Relaxed structures: BaCuO6I

The Cu and I atoms of BaCuO6I were arranged in different patterns on the sites that they share. All patterns used one cell of 18 atoms with 4 of these sites, and the atoms and the lattice relaxed.

BaCuO6I (P312), relaxed in r2SCAN (VASP):
{"group": "P312", "cell": {"a": 5.182, "c": 5.754}, "sites": [["Ba", "1a", 0, 0, 0], ["Cu", "1d", "1/3", "2/3", 0.5], ["I", "1f", "2/3", "1/3", 0.5], ["O", "6l", 0.3961, 0.0174, 0.6895]]}

BaCuO6I (P312), relaxed in PBEsol (VASP):
{"group": "P312", "cell": {"a": 5.185, "c": 5.698}, "sites": [["Ba", "1a", 0, 0, 0], ["Cu", "1d", "1/3", "2/3", 0.5], ["I", "1f", "2/3", "1/3", 0.5], ["O", "6l", 0.395, 0.0146, 0.693]]}

BaCuO6I (P-31c), relaxed in PBEsol (VASP):
{"group": "P-31c", "cell": {"a": 5.185, "c": 11.396}, "sites": [["Ba", "2b", 0, 0, 0], ["Cu", "2c", "1/3", "2/3", 0.25], ["I", "2d", "1/3", "2/3", 0.75], ["O", "12i", 0.0146, 0.395, 0.8465]]}

BaCuO6I (P-31m), unstable to distortion according to a learned potential, relaxed in PBEsol (VASP):
{"group": "P-31m", "cell": {"a": 5.373, "c": 11.03}, "sites": [["Ba", "2e", 0, 0, 0.2143], ["Cu", "2c", "1/3", "2/3", 0], ["I", "2d", "1/3", "2/3", 0.5], ["O", "6k", 0, 0.3674, 0.6066], ["O", "6k", 0, 0.4045, 0.0905]]}
